Relaxed structures: HfNb2Mo8

Films of HfNb2Mo8 were cut with (100) or (110) faces. Each has the bulk's composition, and bare surfaces. Indices refer to the conventional cell of the ordered crystal (C2/m). The in-plane lattice was held at the bulk's, and all atoms relaxed.

HfNb2Mo8 (C2/m), relaxed in PBEsol:
{"group": "C2/m", "cell": {"a": 16.235, "b": 3.172, "c": 7.109, "beta": 105.29}, "sites": [["Hf", "2a", 0, 0, 0], ["Mo", "4i", 0.0468, 0.5, 0.7188], ["Mo", "4i", 0.0896, 0, 0.453], ["Mo", "4i", 0.139, 0.5, 0.1842], ["Mo", "4i", 0.1803, 0, 0.911], ["Nb", "4i", 0.2275, 0.5, 0.6417]]}

The (100) surface of HfNb2Mo8 (C2/m), 7.8 Å film, relaxed in r2SCAN:
11
Lattice="3.1971 0 0 0 7.1597 0 0 0 20.1247" pbc="T T F"
Nb 0 5.746 6.687
Mo 1.599 0.702 7.298
Mo 0 2.763 7.801
Mo 1.599 5.014 8.629
Mo 0 7.115 9.352
Hf 1.599 2.156 10.062
Mo 0 4.357 10.773
Mo 1.599 6.458 11.496
Mo 0 1.548 12.324
Mo 1.599 3.61 12.827
Nb 0 5.725 13.438

The (100) surface of HfNb2Mo8 (C2/m), 7.8 Å film, relaxed in PBEsol:
11
Lattice="3.1723 0 0 0 7.1092 0 0 0 20.1247" pbc="T T F"
Nb 0 5.718 6.713
Mo 1.586 0.702 7.313
Mo 0 2.751 7.824
Mo 1.586 4.979 8.639
Mo 0 7.067 9.36
Hf 1.586 2.141 10.062
Mo 0 4.323 10.764
Mo 1.586 6.411 11.486
Mo 0 1.53 12.301
Mo 1.586 3.579 12.812
Nb 0 5.673 13.411

The (110) surface of HfNb2Mo8 (C2/m), 9.3 Å film, relaxed in r2SCAN:
33
Lattice="7.1597 -0.0022 0 -2.1584 8.0501 0 0 0 22.0364" pbc="T T F"
Mo 0.224 7.67 6.713
Mo 4.16 6.034 6.964
Nb 1.314 4.79 7.059
Mo 5.912 3.73 7.48
Hf -0.053 0.665 7.712
Mo 2.886 1.842 7.719
Mo 2.167 7.26 8.189
Mo -0.745 5.976 8.449
Nb 3.601 4.444 8.756
Mo 0.713 3.108 8.972
Mo 4.946 1.657 9.276
Mo 2.199 0.258 9.619
Mo 4.296 6.865 9.891
Nb 1.39 5.485 10.153
Mo 5.768 4.051 10.482
Mo 2.855 2.64 10.75
Hf 0 1.269 11.018
Mo 2.146 7.946 11.287
Mo -0.767 6.536 11.554
Nb 3.611 5.101 11.884
Mo 0.704 3.721 12.145
Mo 4.96 2.278 12.417
Mo 2.213 0.879 12.76
Mo 4.287 7.478 13.065
Nb 1.4 6.142 13.28
Mo 5.745 4.61 13.588
Mo 2.834 3.326 13.847
Mo 4.273 0.695 14.318
Hf 0.053 1.873 14.324
Mo -0.911 6.856 14.557
Nb 3.686 5.796 14.978
Mo 0.841 4.552 15.072
Mo 4.776 2.916 15.324

The (110) surface of HfNb2Mo8 (C2/m), 9.3 Å film, relaxed in PBEsol:
33
Lattice="7.1092 0 0 -2.1407 7.989 0 0 0 22.0364" pbc="T T F"
Mo 0.213 7.607 6.75
Mo 4.13 5.996 6.999
Nb 1.307 4.762 7.085
Mo 5.858 3.677 7.514
Hf -0.055 0.659 7.723
Mo 2.862 1.841 7.739
Mo 2.157 7.208 8.213
Mo -0.739 5.922 8.476
Nb 3.563 4.402 8.775
Mo 0.71 3.075 8.99
Mo 4.917 1.648 9.284
Mo 2.178 0.253 9.629
Mo 4.264 6.816 9.896
Nb 1.383 5.441 10.157
Mo 5.724 4.023 10.484
Mo 2.836 2.623 10.751
Hf 0 1.26 11.018
Mo 2.133 7.886 11.285
Mo -0.755 6.486 11.552
Nb 3.586 5.067 11.88
Mo 0.704 3.692 12.141
Mo 4.931 2.266 12.408
Mo 2.192 0.871 12.752
Mo 4.258 7.434 13.046
Nb 1.405 6.106 13.261
Mo 5.708 4.586 13.56
Mo 2.811 3.3 13.823
Mo 4.247 0.678 14.298
Hf 0.055 1.861 14.314
Mo -0.89 6.832 14.522
Mo 0.838 4.513 15.037
Nb 3.661 5.746 14.951
Mo 4.756 2.902 15.286
